Tetragonal Zr2Ti3VC6 from first principles

The starting structure is that of ZrTiC2 (P4/mmm), with 1/3 of the Zr replaced by V in one ordered arrangement.

How was it computed?
We optimised the atoms and lattice with plane-wave r2SCAN in our DFT code, keeping the symmetry. For comparison we relaxed it with the hybrid HSE06 (our DFT code) and PBEsol (our DFT code).

Computing times, on virtual CPUs of a shared Intel Xeon server
Method | k-points | One run
r2SCAN (our DFT code) | 10×10×2 | 56 s on 1 CPU
r2SCAN (VASP) | 10×10×2 | not given
PBEsol (our DFT code) | 10×10×2 | 40 s on 1 CPU
r2SCAN+SOC (our DFT code) | 10×10×2 | 1.9 min on 1 CPU
HSE06 (our DFT code) | 10×10×2 | 61 s on 4 CPUs
One run is the wall time to compute the 12-atom cell from scratch, at fixed geometry with those k-points, plus any analysis of its bands, orbitals and charges, which differs between methods.

The formation energy's elemental references include diamond-cubic C. HSE06 tends to make a metal's bands too wide and its moments too large, so a GGA is often nearer to measurement. The density of states is a broadened average over interpolated bands, and can be 20% or more from the value at the Fermi level itself.

Where are the atoms?
The crystal is tetragonal (P4/mmm). Its primitive cell in POSCAR format:
Zr2Ti3VC6
1.0
3.1608 0 0
0 3.1608 0
0 0 13.2313
C Ti V Zr
6 3 1 2
Direct
0 0 0.6714
0.5 0.5 0.8469
0 0 0
0.5 0.5 0.1531
0 0 0.3286
0.5 0.5 0.5
0 0 0.8439
0 0 0.1561
0 0 0.5
0.5 0.5 0
0.5 0.5 0.6721
0.5 0.5 0.3279

What is known of its stability?
At 0 K, PBEsol finds an imaginary vibration in a supercell of 384 atoms, which may only come from too few k-points.

What does the calculation predict?
Formation energy (eV/atom): r2SCAN gives −0.869, HSE06 gives −0.831, PBEsol gives −0.760
Volume per atom (Å³): r2SCAN gives 11.02, HSE06 gives 10.83, PBEsol gives 10.74
Bulk modulus (GPa): PBEsol gives 254
Density of states within 0.4 eV of E_F (states/eV per atom): r2SCAN gives 0.27, HSE06 gives 0.20, PBEsol gives 0.29
Shear modulus (GPa): PBEsol gives 176

It has no band gap in r2SCAN, and the states at the Fermi level are mainly C p, V d and Ti d. It has none in HSE06 either. GAM in the program VASP disagrees on the formation energy, giving −0.096 eV/atom.